Relaxed structures: GaAl3Sb4

One point defect at a time was put into GaAl3Sb4: Sb vacancy (next to 2 Al and 2 Ga); Sb interstitial. The perfect cell has 32 atoms. Its lattice was held, and the atoms relaxed.

A neutral Sb vacancy (next to 2 Al and 2 Ga) in GaAl3Sb4 (Amm2), 32-atom cell, relaxed in r2SCAN (VASP):
{"group": "Cmm2", "cell": {"a": 8.735, "b": 17.459, "c": 12.333}, "sites": [["Al", "4c", 0.25, 0.25, 0.0054], ["Al", "4d", 0.2467, 0, 0.5015], ["Al", "4e", 0, 0.1244, 0.753], ["Al", "4e", 0, 0.1306, 0.251], ["Al", "4e", 0, 0.3737, 0.749], ["Al", "4e", 0, 0.4049, 0.2386], ["Ga", "4c", 0.25, 0.25, 0.493], ["Ga", "4d", 0.2496, 0, 0.0055], ["Sb", "2a", 0, 0, 0.1293], ["Sb", "2a", 0, 0, 0.6286], ["Sb", "2b", 0, 0.5, 0.6252], ["Sb", "4e", 0, 0.2479, 0.6207], ["Sb", "4e", 0, 0.2629, 0.1304], ["Sb", "8f", 0.2451, 0.3778, 0.3707], ["Sb", "8f", 0.2482, 0.3746, 0.8784]]}

A neutral Sb vacancy (next to 2 Al and 2 Ga) in GaAl3Sb4 (Amm2), 32-atom cell, relaxed in PBEsol (VASP):
{"group": "Cmm2", "cell": {"a": 8.714, "b": 17.416, "c": 12.294}, "sites": [["Al", "4c", 0.25, 0.25, 0.0057], ["Al", "4d", 0.2471, 0, 0.5007], ["Al", "4e", 0, 0.1237, 0.7544], ["Al", "4e", 0, 0.131, 0.2515], ["Al", "4e", 0, 0.3733, 0.7489], ["Al", "4e", 0, 0.4086, 0.2335], ["Ga", "4c", 0.25, 0.25, 0.4921], ["Ga", "4d", 0.2439, 0.5, 0.0104], ["Sb", "2a", 0, 0, 0.1295], ["Sb", "2a", 0, 0, 0.6281], ["Sb", "2b", 0, 0.5, 0.625], ["Sb", "4e", 0, 0.2469, 0.6204], ["Sb", "4e", 0, 0.2641, 0.1311], ["Sb", "8f", 0.2424, 0.3779, 0.3691], ["Sb", "8f", 0.2473, 0.3754, 0.8798]]}

A neutral Sb interstitial in GaAl3Sb4 (Amm2), 32-atom cell, relaxed in r2SCAN (VASP):
33
Lattice="-8.735 0 0 4.3675 -8.7297 0 0 0 12.3327" pbc="T T T"
Sb 0 -7.558 0.808
Ga -4.367 -1.554 1.09
Sb -6.531 -4.388 1.439
Sb -2.204 -4.388 1.439
Sb -2.632 -8.679 1.692
Sb 2.632 -8.679 1.692
Al -6.491 -2.241 3.01
Al -2.244 -2.241 3.01
Al -2.231 -6.454 3.116
Al 2.231 -6.454 3.116
Sb 0 -2.238 4.525
Sb 0 -6.54 4.587
Sb -4.367 -2.185 4.623
Sb -4.367 -6.447 4.701
Al 0 -8.721 6.123
Ga 0 -4.353 6.114
Al 0 -0.032 6.053
Ga -4.367 -4.304 6.216
Sb -6.568 -0.041 7.618
Sb -2.167 -0.041 7.618
Sb -2.159 -4.343 7.664
Sb 2.159 -4.343 7.664
Al -2.221 -6.574 9.102
Al 2.22 -6.574 9.102
Al -6.537 -2.183 9.209
Al -2.198 -2.183 9.209
Sb -4.367 -6.521 10.649
Sb 0 -6.388 10.551
Sb -4.367 -2.152 10.723
Sb 0 -2.194 10.703
Ga -4.367 -8.707 12.039
Al -4.367 -4.367 12.186
Al 0 -4.341 12.264

A neutral Sb interstitial in GaAl3Sb4 (Amm2), 32-atom cell, relaxed in PBEsol (VASP):
33
Lattice="-8.7143 0 0 4.3571 -8.7078 0 0 0 12.2945" pbc="T T T"
Sb 0 -7.492 0.917
Ga -4.357 -1.567 1.183
Sb -6.509 -4.375 1.404
Sb -2.205 -4.375 1.404
Sb -2.637 -8.677 1.677
Sb 2.637 -8.677 1.677
Al -6.492 -2.258 3.013
Al -2.222 -2.258 3.013
Al -2.228 -6.436 3.086
Al 2.228 -6.436 3.086
Sb 0 -2.247 4.524
Sb 0 -6.517 4.556
Sb -4.357 -2.19 4.609
Sb -4.357 -6.416 4.675
Al 0 -0.023 6.009
Al 0 -8.694 6.088
Ga 0 -4.355 6.112
Ga -4.357 -4.297 6.218
Sb -6.557 -0.052 7.573
Sb -2.157 -0.052 7.573
Sb -2.151 -4.345 7.657
Sb 2.151 -4.345 7.657
Al -2.208 -6.582 9.076
Al 2.208 -6.582 9.076
Al -6.5 -2.178 9.178
Al -2.214 -2.178 9.178
Sb -4.357 -6.476 10.609
Sb 0 -6.448 10.551
Sb 0 -2.194 10.64
Sb -4.357 -2.001 10.724
Ga -4.357 -8.681 11.966
Al -4.357 -4.282 12.102
Al 0 -4.343 12.196
